Crystal record: AuSnInSe3 (Cmcm)

The starting structure is a calculated one from the Open Quantum Materials Database.

The geometry is from HSE06 (our DFT code, 420 eV cutoff) under symmetry constraints. Single-point runs followed with G0W0@PBE (VASP) and the hybrid HISS+SOC (our DFT code). Values from r2SCAN (our DFT code) follow a separate relaxation.

Computing times, on virtual CPUs of a shared AMD EPYC server
Method | k-points | One run
HSE06 (our DFT code) | 7×7×3 | 75 s on 8 CPUs
r2SCAN (our DFT code) | 7×7×3 | 2.1 min on 1 CPU
r2SCAN+D3(BJ)-ATM (our DFT code) | 7×7×3 | 52 s on 1 CPU
HISS+SOC (our DFT code) | 4×4×2 | 4.2 min on 8 CPUs
G0W0@PBE (VASP) | 5×5×2 | not given
One run is the wall time to compute the 12-atom cell from scratch, at fixed geometry with those k-points, plus any analysis of its bands, orbitals and charges, which differs between methods. Semilocal runs correct the energies, forces and stresses of HISS+SOC (our DFT code) for a coarse k-mesh, and a single run's time leaves them out.

The G0W0@PBE k-mesh misses a band edge, which was reached by a step of 0.22 eV along the r2SCAN bands. HISS is a doubly range-separated hybrid on PBE, with exact exchange only at middle range.

The crystal is orthorhombic (Cmcm). Its primitive cell in extended XYZ format, in Å:
12
Lattice="1.9995 -7.3121 0 1.9995 7.3121 0 0 0 10.707" pbc="T T T"
Se 1.999 -6.486 2.677
Se 1.999 6.486 8.03
Se 1.999 -1.864 0.263
Se 1.999 1.864 10.444
Se 1.999 1.864 5.617
Se 1.999 -1.864 5.09
In 0 0 0
In 0 0 5.354
Sn 1.999 2.744 2.677
Sn 1.999 -2.744 8.03
Au 1.999 -2.314 2.677
Au 1.999 2.314 8.03

In has 6 Se at 2.75 to 2.80 Å.

Property | Method and value
Band gap (eV) | HSE06 gives 0.99, G0W0@PBE gives 0.71, r2SCAN gives 0.58, HISS+SOC gives 1.13
Formation energy (eV/atom) | HSE06 gives −0.412, r2SCAN gives −0.447
Volume per atom (Å³) | HSE06 gives 26.09, r2SCAN gives 25.80
Harmonic-mean electron mass (m_e) | HISS+SOC gives 0.272
Harmonic-mean hole mass (m_e) | r2SCAN gives 0.35, HISS+SOC gives 0.35

In HSE06 the gap is indirect. PBEsol in our DFT code disagrees on the band gap, giving 0.13 eV.

At 0 K, PBEsol in our DFT code finds no imaginary vibration at the zone centre, though the machine-learned potential PET-OMat-S finds a vibration that is very soft or unstable.